Tetragonal LaYBiO2 from first principles

This crystal was derived from La2BiO2 (I4/mmm) by making a 1 + 1 superlattice of La and Nd (100) planes, then replacing Nd by Y.

Structure relaxed by PBEsol in the program VASP. Relaxed separately: the machine-learned potential MACE-MPA-0 and r2SCAN (VASP).

Computing times, on virtual CPUs of a shared Intel Xeon server
Method | k-points | One run
PBEsol (VASP) | 8×8×2 | 58 s on 16 CPUs
r2SCAN (VASP) | 8×8×2 | 2.6 min on 16 CPUs
r2SCAN+SOC (VASP) | 8×8×2 | 6.2 min on 16 CPUs
MACE-MPA-0 | n/a | under 1 s on 1 CPU
One run is the wall time to compute the 10-atom cell from scratch, at fixed geometry with those k-points, plus any analysis of its bands, orbitals and charges, which differs between methods.

The density of states is a broadened average over interpolated bands, and can be 20% or more from the value at the Fermi level itself.

The crystal is tetragonal (P4/mmm). Its primitive cell in extended XYZ format, in Å:
10
Lattice="0 0 -3.9256 0 -3.9256 0 -13.7576 0 0" pbc="T T T"
O -3.574 -1.963 0
O -10.184 0 -1.963
O -10.184 -1.963 0
O -3.574 0 -1.963
Y -4.63 0 0
Y -9.128 0 0
La -11.443 -1.963 -1.963
La -2.315 -1.963 -1.963
Bi 0 0 0
Bi -6.879 -1.963 -1.963

Property | Method and value
Formation energy (eV/atom) | PBEsol gives −2.757, MACE-MPA-0 gives −2.767, r2SCAN gives −2.959
Volume per atom (Å³) | PBEsol gives 21.20, MACE-MPA-0 gives 22.00, r2SCAN gives 21.86
Bulk modulus (GPa) | MACE-MPA-0 gives 68
Density of states at E_F (states/eV per atom) | PBEsol gives 0.14, r2SCAN gives 0.13

It has no band gap in PBEsol, and the states at the Fermi level are mainly Bi p. OFR2 in the program VASP has no result, as it failed a test of convergence.

At 0 K, MACE-MPA-0 finds no imaginary vibration in a supercell of 40 atoms.